Relaxed structures: Sc4In3N7

One point defect at a time was put into Sc4In3N7: Sc vacancy (site 1 of 2); Sc vacancy (site 2 of 2). The perfect cell has 28 atoms. Its lattice was held, and the atoms relaxed.

Sc4In3N7 (Immm), relaxed in r2SCAN+rVV10:
{"group": "Immm", "cell": {"a": 3.236, "b": 4.564, "c": 22.445}, "sites": [["In", "2a", 0, 0, 0], ["In", "4i", 0, 0, 0.2871], ["N", "2d", 0, 0.5, 0], ["N", "4j", 0, 0.5, 0.1386], ["N", "4j", 0, 0.5, 0.2869], ["N", "4j", 0, 0.5, 0.4252], ["Sc", "4i", 0, 0, 0.1424], ["Sc", "4i", 0, 0, 0.4287]]}

A neutral Sc vacancy (site 1 of 2) in Sc4In3N7 (Immm), 28-atom cell, relaxed in r2SCAN:
27
Lattice="-3.2432 -4.5741 0 -3.2432 4.5741 0 1.6216 -2.287 -11.2483" pbc="T T T"
In -1.622 -2.287 -11.175
In -1.622 2.287 -11.172
Sc 0 0 -9.683
N -3.243 -2.429 -9.554
N -0.001 -2.145 -9.554
Sc -1.622 -2.287 -8.112
Sc -1.622 2.287 -8.115
N -1.723 -4.574 -8.018
N -1.52 0 -8.018
In -3.243 0 -6.586
N -3.243 -2.256 -6.452
N 0 -2.318 -6.452
In 0 0 -6.42
In -1.622 -2.287 -4.783
N -4.869 0 -4.779
N -1.618 0 -4.779
In -1.622 2.287 -4.808
N -3.239 -2.286 -3.156
Sc -3.243 0 -3.186
Sc 0 0 -3.169
N -3.247 2.286 -3.156
N -4.862 0.021 -1.687
N -1.625 -0.021 -1.687
Sc -1.622 2.287 -1.625
Sc -1.622 -2.287 -1.458
N -3.345 -2.289 -0.123
N -3.141 2.289 -0.123

A neutral Sc vacancy (site 1 of 2) in Sc4In3N7 (Immm), 28-atom cell, relaxed in PBEsol:
27
Lattice="-3.2312 -4.5529 0 -3.2312 4.5529 0 1.6156 -2.2764 -11.1878" pbc="T T T"
In -1.616 -2.276 -11.113
In -1.616 2.276 -11.109
Sc 0 0 -9.631
N -3.231 -2.416 -9.489
N -0.001 -2.137 -9.489
Sc -1.616 -2.276 -8.067
Sc -1.616 2.276 -8.07
N -1.712 -4.553 -7.995
N -1.519 0 -7.995
In -3.231 0 -6.565
N 0 -2.305 -6.42
N -3.231 -2.248 -6.42
In 0 0 -6.397
In -1.616 -2.276 -4.753
In -1.616 2.276 -4.777
N -4.849 0 -4.748
N -1.614 0 -4.748
Sc -3.231 0 -3.171
Sc 0 0 -3.154
N -3.225 -2.276 -3.12
N -3.238 2.276 -3.12
N -4.844 0.02 -1.688
N -1.619 -0.02 -1.688
Sc -1.616 2.276 -1.617
Sc -1.616 -2.276 -1.453
N -3.334 -2.278 -0.12
N -3.129 2.278 -0.12

A neutral Sc vacancy (site 1 of 2) in Sc4In3N7 (Immm), 28-atom cell, relaxed in r2SCAN+rVV10:
27
Lattice="-3.2363 -4.5641 0 -3.2363 4.5641 0 1.6181 -2.2821 -11.2224" pbc="T T T"
In -1.618 -2.282 -11.149
In -1.618 2.282 -11.146
Sc 0 0 -9.661
N -3.236 -2.42 -9.532
N -0.001 -2.144 -9.532
Sc -1.618 -2.282 -8.092
Sc -1.618 2.282 -8.096
N -1.717 -4.565 -8.003
N -1.52 0 -8.003
In -3.236 0 -6.57
N -3.236 -2.253 -6.437
N 0 -2.311 -6.437
In 0 0 -6.407
In -1.618 -2.282 -4.772
N -4.857 0 -4.77
N -1.615 0 -4.77
In -1.618 2.282 -4.796
Sc -3.236 0 -3.18
Sc 0 0 -3.163
N -3.232 -2.281 -3.147
N -3.241 2.281 -3.147
N -4.851 0.019 -1.683
N -1.621 -0.019 -1.683
Sc -1.618 2.282 -1.622
Sc -1.618 -2.282 -1.455
N -3.337 -2.284 -0.119
N -3.136 2.284 -0.119

A neutral Sc vacancy (site 2 of 2) in Sc4In3N7 (Immm), 28-atom cell, spin-polarized, relaxed in r2SCAN:
27
Lattice="-3.2432 -4.5741 0 -3.2432 4.5741 0 1.6216 -2.287 -11.2483" pbc="T T T"
In -1.622 2.287 -11.14
N -3.142 -2.287 -9.687
N -0.101 -2.287 -9.687
Sc -3.243 0 -9.578
Sc 0 0 -9.58
N -1.622 -4.442 -8.14
Sc -1.622 -2.287 -8.052
N -1.622 -0.132 -8.14
In -3.243 0 -6.538
In 0 0 -6.535
N -3.128 -2.287 -6.34
N -0.116 -2.288 -6.34
In -1.622 2.287 -4.867
N -4.868 -0.033 -4.789
N -1.618 0.033 -4.789
In -1.622 -2.287 -4.704
Sc -3.243 0 -3.228
Sc 0 0 -3.202
N -3.239 -2.287 -3.105
N -3.247 2.287 -3.105
N -4.86 0 -1.689
N -1.627 0 -1.689
Sc -1.622 -2.287 -1.572
Sc -1.622 2.287 -1.59
In -3.243 0 -0.073
N -3.245 -2.315 -0.01
N -3.242 2.315 -0.01

A neutral Sc vacancy (site 2 of 2) in Sc4In3N7 (Immm), 28-atom cell, spin-polarized, relaxed in PBEsol (doubtful):
27
Lattice="-3.2312 -4.5529 0 -3.2312 4.5529 0 1.6156 -2.2764 -11.1878" pbc="T T T"
In -1.616 2.276 -11.057
N -3.123 -2.276 -9.62
N -0.108 -2.277 -9.62
Sc -3.231 0 -9.545
Sc 0 0 -9.547
N -1.616 -4.417 -8.118
N -1.616 -0.135 -8.118
Sc -1.616 -2.276 -8.012
In -3.231 0 -6.511
In 0 0 -6.509
N -3.12 -2.275 -6.297
N -0.111 -2.278 -6.297
N -4.851 -0.031 -4.759
N -1.612 0.031 -4.759
In -1.616 2.276 -4.85
In -1.616 -2.276 -4.685
Sc -3.231 0 -3.202
Sc 0 0 -3.182
N -3.232 -2.277 -3.063
N -3.231 2.277 -3.063
N -4.843 0.001 -1.699
N -1.619 -0.001 -1.699
Sc -1.616 -2.276 -1.566
Sc -1.616 2.276 -1.583
In -3.231 0 -0.058
N -3.233 -2.311 -0.008
N -3.23 2.311 -0.008

A neutral Sc vacancy (site 2 of 2) in Sc4In3N7 (Immm), 28-atom cell, spin-polarized, relaxed in r2SCAN+rVV10:
27
Lattice="-3.2363 -4.5641 0 -3.2363 4.5641 0 1.6181 -2.2821 -11.2224" pbc="T T T"
In -1.618 2.282 -11.115
N -3.139 -2.282 -9.661
N -0.097 -2.282 -9.661
Sc -3.236 0 -9.555
Sc 0 0 -9.557
N -1.618 -4.437 -8.121
N -1.618 -0.127 -8.121
Sc -1.618 -2.282 -8.03
In -3.236 0 -6.524
In 0 0 -6.52
N -3.124 -2.281 -6.33
N -0.112 -2.283 -6.33
In -1.618 2.282 -4.857
N -4.858 -0.031 -4.778
N -1.615 0.031 -4.778
In -1.618 -2.282 -4.695
Sc -3.236 0 -3.223
Sc 0 0 -3.197
N -3.233 -2.282 -3.098
N -3.239 2.282 -3.098
N -4.851 0 -1.683
N -1.622 0 -1.683
Sc -1.618 -2.282 -1.569
Sc -1.618 2.282 -1.587
In -3.236 0 -0.072
N -3.238 -2.306 -0.009
N -3.235 2.306 -0.009
